Relaxed structures: GaN

In GaN, a fraction x of the N atoms was replaced by As. Every composition used one cell of 16 atoms with 8 of these sites, and the atoms and the lattice relaxed.

Ga8AsN7 (Fm-3m), unstable to distortion according to a learned potential, relaxed in r2SCAN (VASP):
{"group": "Fm-3m", "cell": {"a": 8.795}, "sites": [["As", "4b", 0, 0, 0.5], ["Ga", "8c", 0.25, 0.25, 0.25], ["Ga", "24e", 0, 0, 0.2369], ["N", "4a", 0, 0, 0], ["N", "24d", 0, 0.25, 0.25]]}

Ga8AsN7 (Fm-3m), unstable to distortion according to a learned potential, relaxed in PBEsol (VASP):
{"group": "Fm-3m", "cell": {"a": 8.799}, "sites": [["As", "4b", 0, 0, 0.5], ["Ga", "8c", 0.25, 0.25, 0.25], ["Ga", "24e", 0, 0, 0.2363], ["N", "4a", 0, 0, 0], ["N", "24d", 0, 0.25, 0.25]]}

Ga8As5N3 (I4/mmm), unstable to distortion according to a learned potential, relaxed in PBEsol (VASP):
{"group": "I4/mmm", "cell": {"a": 7.057, "c": 9.999}, "sites": [["As", "2b", 0, 0, 0.5], ["As", "8f", 0.25, 0.25, 0.25], ["Ga", "4d", 0, 0.5, 0.25], ["Ga", "4e", 0, 0, 0.2074], ["Ga", "8h", 0.2386, 0.2386, 0], ["N", "2a", 0, 0, 0], ["N", "4c", 0, 0.5, 0]]}

Ga4As3N (Pm-3m), relaxed in r2SCAN (VASP):
{"group": "Pm-3m", "cell": {"a": 5.131}, "sites": [["As", "3d", 0, 0, 0.5], ["Ga", "1a", 0, 0, 0], ["Ga", "3c", 0, 0.5, 0.5], ["N", "1b", 0.5, 0.5, 0.5]]}

Ga4As3N (Pm-3m), relaxed in PBEsol (VASP):
{"group": "Pm-3m", "cell": {"a": 5.117}, "sites": [["As", "3d", 0, 0, 0.5], ["Ga", "1a", 0, 0, 0], ["Ga", "3c", 0, 0.5, 0.5], ["N", "1b", 0.5, 0.5, 0.5]]}
